Relaxed structures from a DFT study of InGaZnO4 (R3m) with H on 2.78% of the O sites (1.4×10²¹ cm⁻³); crystal with Ga and Zn in separate layers, periodic array of neutral dopants, site beside 1 Ga and 3 Zn, at the undoped r2SCAN lattice

They can include metastable forms, forms that only their symmetry keeps from distorting, and reference structures, such as a clean host or a free molecule. Many lattices were held, and may come from another functional.

A doped cell (9 Ga, 1 H, 9 In, 35 O and 9 Zn atoms), relaxed in r2SCAN on the undoped crystal's lattice:
63
Lattice="-4.966 8.6013 0 9.932 0 0 4.966 -0.9557 -8.5883" pbc="T T T"
O 4.966 0.948 -8.057
O 3.322 3.839 -8.074
O 6.61 3.839 -8.074
O 8.288 0.947 -8.032
O 11.576 0.947 -8.032
O 9.932 3.83 -8.034
O 1.655 6.687 -8.035
O 4.966 6.686 -8.047
O 8.277 6.687 -8.035
Ga 4.966 0.966 -6.093
Ga 8.277 0.957 -6.058
Ga 11.587 0.957 -6.058
O 3.308 1.916 -6.121
O 6.624 1.916 -6.121
Ga 3.323 3.82 -6.093
Ga 6.609 3.82 -6.093
Ga 9.932 3.832 -6.066
O 1.663 4.773 -6.056
O 4.966 4.783 -6.113
O 8.269 4.773 -6.056
Ga 1.65 6.685 -6.069
Ga 4.966 6.688 -6.06
Ga 8.282 6.685 -6.069
O 9.932 1.929 -6.042
O 0 7.649 -6.048
O 3.301 7.637 -6.047
O 6.631 7.637 -6.047
O 1.667 0.963 -4.099
O 4.966 0.995 -4.135
O 8.265 0.963 -4.099
O 3.344 3.803 -4.133
O 6.588 3.803 -4.133
O 0 3.882 -4.062
O -1.608 6.66 -4.067
O 1.608 6.66 -4.067
O 4.966 6.678 -4.101
In 1.721 4.741 -3.104
In 8.21 4.741 -3.104
In 0 7.719 -3.11
In 3.315 1.913 -3.024
In 6.617 1.913 -3.024
In 9.932 1.911 -3.03
In 4.966 4.775 -3.03
In 3.312 7.647 -3.038
In 6.62 7.647 -3.038
O 3.332 -0.02 -1.985
O 6.6 -0.02 -1.985
O 9.932 -0.002 -1.982
O 1.653 2.893 -1.982
O 4.966 2.869 -1.972
O 8.279 2.893 -1.982
O 3.287 5.727 -1.989
O 6.645 5.727 -1.989
H 0 5.749 -1.812
Zn 3.309 0 -0.011
Zn 6.623 0 -0.011
Zn 1.665 2.861 -0.005
Zn 4.966 2.87 -0.007
Zn 8.267 2.861 -0.005
Zn 0 5.747 -0.039
Zn 3.315 5.737 -0.02
Zn 6.617 5.737 -0.02
Zn 4.966 8.595 -0.018

A doped cell (9 Ga, 1 H, 9 In, 35 O and 9 Zn atoms), relaxed in r2SCAN on the undoped crystal's lattice:
63
Lattice="-4.966 8.6013 0 9.932 0 0 4.966 -0.9557 -8.5883" pbc="T T T"
Zn 3.311 1.895 -8.561
Zn 6.619 1.916 -8.584
Zn 9.934 1.916 -8.584
Zn 4.972 4.783 -8.585
Zn 11.581 4.783 -8.585
Zn 3.311 7.643 -8.581
O 8.277 6.692 -8.225
O 4.977 0.924 -8.013
O 11.577 0.924 -8.013
O 8.277 0.954 -8.035
O 3.311 3.828 -8.048
O 6.645 3.839 -8.024
O 9.908 3.839 -8.024
O 1.632 6.705 -8.021
O 4.989 6.705 -8.021
Ga 8.277 6.692 -6.364
Ga 8.277 0.959 -6.064
O 3.311 1.91 -6.109
O 6.614 1.922 -6.072
O 9.939 1.922 -6.072
Ga 3.311 3.82 -6.066
Ga 6.63 3.839 -6.053
Ga 9.923 3.839 -6.053
O 1.653 4.775 -6.082
O 4.969 4.775 -6.082
Ga 1.641 6.685 -6.057
Ga 4.98 6.685 -6.057
O 3.311 7.637 -6.071
Ga 4.958 0.949 -6.05
Ga 11.596 0.949 -6.05
O 8.277 4.871 -5.998
O -0.08 7.601 -5.985
O 6.701 7.601 -5.985
O 1.673 0.947 -4.104
O 4.948 0.947 -4.104
O 8.277 0.963 -4.115
O -0.029 3.84 -4.097
O 3.311 3.806 -4.116
O 6.65 3.84 -4.097
O 1.63 6.689 -4.113
O 4.991 6.689 -4.113
H -1.655 6.697 -3.91
In 1.653 4.769 -3.055
In 4.968 4.769 -3.055
In 3.311 7.646 -3.071
In 3.311 1.917 -3.008
In 6.621 1.913 -3.049
In 9.932 1.913 -3.049
In 8.277 4.737 -2.953
In 0.006 7.651 -3.034
In 6.616 7.651 -3.034
O 3.311 -0.026 -1.978
O 6.615 -0.001 -2.022
O 9.938 -0.001 -2.022
O 1.645 2.871 -1.97
O 4.977 2.871 -1.97
O -0.011 5.748 -1.983
O 3.311 5.729 -2.034
O 6.633 5.748 -1.983
O 8.277 2.837 -1.946
Zn 0.041 0.028 -0.091
Zn 6.58 0.028 -0.091
Zn 3.311 5.687 -0.101

A doped cell (9 Ga, 1 H, 9 In, 35 O and 9 Zn atoms), relaxed in r2SCAN on the undoped crystal's lattice:
63
Lattice="-4.966 8.6013 0 9.932 0 0 4.966 -0.9557 -8.5883" pbc="T T T"
Zn 8.278 -0.939 -8.552
Zn 1.648 4.767 -8.558
Zn 4.974 4.767 -8.558
Zn 6.66 7.641 -8.58
Zn 9.899 7.644 -8.58
H 8.274 6.677 -8.417
O 4.969 0.945 -8.038
O 11.586 0.943 -8.038
O 8.277 0.98 -8.037
O 3.311 3.811 -8.037
O 6.651 3.824 -8.044
O 9.902 3.825 -8.043
O 1.627 6.699 -8.045
O 4.996 6.7 -8.045
O 8.277 4.896 -6.209
O -0.102 7.592 -6.217
O 6.723 7.592 -6.214
Ga 4.959 0.947 -6.066
Ga 11.595 0.947 -6.066
Ga 8.277 0.966 -6.076
O 3.311 1.906 -6.071
O 6.611 1.919 -6.072
O 9.944 1.919 -6.073
Ga 3.311 3.819 -6.066
Ga 6.634 3.836 -6.071
Ga 9.92 3.836 -6.071
O 1.652 4.778 -6.098
O 4.971 4.778 -6.098
Ga 1.636 6.687 -6.071
Ga 4.986 6.688 -6.071
O 3.311 7.637 -6.105
Ga 8.277 6.691 -5.74
O 1.654 0.892 -4.118
O 4.968 0.892 -4.118
O 8.278 0.951 -4.127
O 3.311 3.83 -4.12
O -0.048 3.856 -4.126
O 6.67 3.857 -4.126
O 1.604 6.717 -4.129
O 5.016 6.717 -4.127
O -1.656 6.694 -3.919
In 3.311 1.904 -3.062
In 6.623 1.911 -3.073
In 9.931 1.91 -3.071
In 1.648 4.781 -3.061
In 4.973 4.781 -3.06
In 3.309 7.644 -3.085
In 8.277 4.753 -2.911
In 0.023 7.659 -2.899
In 6.598 7.659 -2.898
O 6.665 0.012 -1.955
O 9.889 0.012 -1.953
O 8.277 2.827 -1.969
O 1.647 2.863 -2.013
O 4.976 2.863 -2.013
O 3.311 5.752 -2.005
O 3.311 0.036 -1.927
O 0.033 5.716 -1.934
O 6.589 5.716 -1.933
Zn 1.654 2.867 -0.042
Zn 4.97 2.866 -0.041
Zn 8.277 2.856 -0.007
Zn 3.31 5.744 -0.039
